Relaxed structures: PdCu6Zn

In PdCu6Zn, one Pd atom in 6 was replaced by Mn, Cd or Pt. All runs used one cell of 48 atoms, in which the atoms and the lattice relaxed.

Mn substituting for Pd in PdCu6Zn (P-6m2), 1 in 6, spin-polarized, relaxed in r2SCAN:
{"group": "P-62m", "cell": {"a": 8.938, "c": 8.44}, "sites": [["Cu", "3f", 0, 0.4982, 0], ["Cu", "3g", 0, 0.499, 0.5], ["Cu", "6i", 0, 0.1694, 0.2487], ["Cu", "6j", 0.1644, 0.3323, 0], ["Cu", "6k", 0.1655, 0.3335, 0.5], ["Cu", "12l", 0.1629, 0.4967, 0.2498], ["Mn", "1a", 0, 0, 0], ["Pd", "1b", 0, 0, 0.5], ["Pd", "2c", "1/3", "2/3", 0], ["Pd", "2d", "1/3", "2/3", 0.5], ["Zn", "6i", 0, 0.6672, 0.2494]]}

Mn substituting for Pd in PdCu6Zn (P-6m2), 1 in 6, spin-polarized, relaxed in PBEsol:
{"group": "P-62m", "cell": {"a": 8.893, "c": 8.4}, "sites": [["Cu", "3f", 0, 0.498, 0], ["Cu", "3g", 0, 0.4989, 0.5], ["Cu", "6i", 0, 0.1682, 0.2479], ["Cu", "6j", 0.164, 0.331, 0], ["Cu", "6k", 0.1653, 0.3333, 0.5], ["Cu", "12l", 0.1632, 0.4966, 0.2497], ["Mn", "1a", 0, 0, 0], ["Pd", "1b", 0, 0, 0.5], ["Pd", "2c", "1/3", "2/3", 0], ["Pd", "2d", "1/3", "2/3", 0.5], ["Zn", "6i", 0, 0.6668, 0.2496]]}

Cd substituting for Pd in PdCu6Zn (P-6m2), 1 in 6, relaxed in r2SCAN:
{"group": "P-62m", "cell": {"a": 8.966, "c": 8.457}, "sites": [["Cd", "1a", 0, 0, 0], ["Cu", "3f", 0, 0.499, 0], ["Cu", "3g", 0, 0.4983, 0.5], ["Cu", "6i", 0, 0.1738, 0.253], ["Cu", "6j", 0.1665, 0.3374, 0], ["Cu", "6k", 0.1665, 0.3341, 0.5], ["Cu", "12l", 0.1631, 0.4978, 0.2502], ["Pd", "1b", 0, 0, 0.5], ["Pd", "2c", "1/3", "2/3", 0], ["Pd", "2d", "1/3", "2/3", 0.5], ["Zn", "6i", 0, 0.6671, 0.2497]]}

Cd substituting for Pd in PdCu6Zn (P-6m2), 1 in 6, relaxed in PBEsol:
{"group": "P-62m", "cell": {"a": 8.925, "c": 8.422}, "sites": [["Cd", "1a", 0, 0, 0], ["Cu", "3f", 0, 0.499, 0], ["Cu", "3g", 0, 0.4983, 0.5], ["Cu", "6i", 0, 0.1733, 0.2529], ["Cu", "6j", 0.1664, 0.3372, 0], ["Cu", "6k", 0.1664, 0.3341, 0.5], ["Cu", "12l", 0.1635, 0.498, 0.2502], ["Pd", "1b", 0, 0, 0.5], ["Pd", "2c", "1/3", "2/3", 0], ["Pd", "2d", "1/3", "2/3", 0.5], ["Zn", "6i", 0, 0.667, 0.2498]]}

Pt substituting for Pd in PdCu6Zn (P-6m2), 1 in 6, relaxed in r2SCAN:
{"group": "P-62m", "cell": {"a": 8.943, "c": 8.447}, "sites": [["Cu", "3f", 0, 0.4986, 0], ["Cu", "3g", 0, 0.4981, 0.5], ["Cu", "6i", 0, 0.1702, 0.2502], ["Cu", "6j", 0.1656, 0.3335, 0], ["Cu", "6k", 0.1652, 0.3333, 0.5], ["Cu", "12l", 0.1633, 0.4964, 0.25], ["Pd", "1b", 0, 0, 0.5], ["Pd", "2c", "1/3", "2/3", 0], ["Pd", "2d", "1/3", "2/3", 0.5], ["Pt", "1a", 0, 0, 0], ["Zn", "6i", 0, 0.6658, 0.2508]]}

Pt substituting for Pd in PdCu6Zn (P-6m2), 1 in 6, relaxed in PBEsol:
{"group": "P-62m", "cell": {"a": 8.901, "c": 8.415}, "sites": [["Cu", "3f", 0, 0.4986, 0], ["Cu", "3g", 0, 0.4982, 0.5], ["Cu", "6i", 0, 0.1699, 0.2502], ["Cu", "6j", 0.1656, 0.3336, 0], ["Cu", "6k", 0.1652, 0.3333, 0.5], ["Cu", "12l", 0.1636, 0.4968, 0.25], ["Pd", "1b", 0, 0, 0.5], ["Pd", "2c", "1/3", "2/3", 0], ["Pd", "2d", "1/3", "2/3", 0.5], ["Pt", "1a", 0, 0, 0], ["Zn", "6i", 0, 0.6659, 0.2507]]}

Pt substituting for Pd in PdCu6Zn (P-6m2), 1 in 6, relaxed in HSE06:
{"group": "P-62m", "cell": {"a": 9.053, "c": 8.566}, "sites": [["Cu", "3f", 0, 0.4989, 0], ["Cu", "3g", 0, 0.4983, 0.5], ["Cu", "6i", 0, 0.1689, 0.2499], ["Cu", "6j", 0.1654, 0.333, 0], ["Cu", "6k", 0.1651, 0.3331, 0.5], ["Cu", "12l", 0.1642, 0.4974, 0.25], ["Pd", "1b", 0, 0, 0.5], ["Pd", "2c", "1/3", "2/3", 0], ["Pd", "2d", "1/3", "2/3", 0.5], ["Pt", "1a", 0, 0, 0], ["Zn", "6i", 0, 0.666, 0.2508]]}
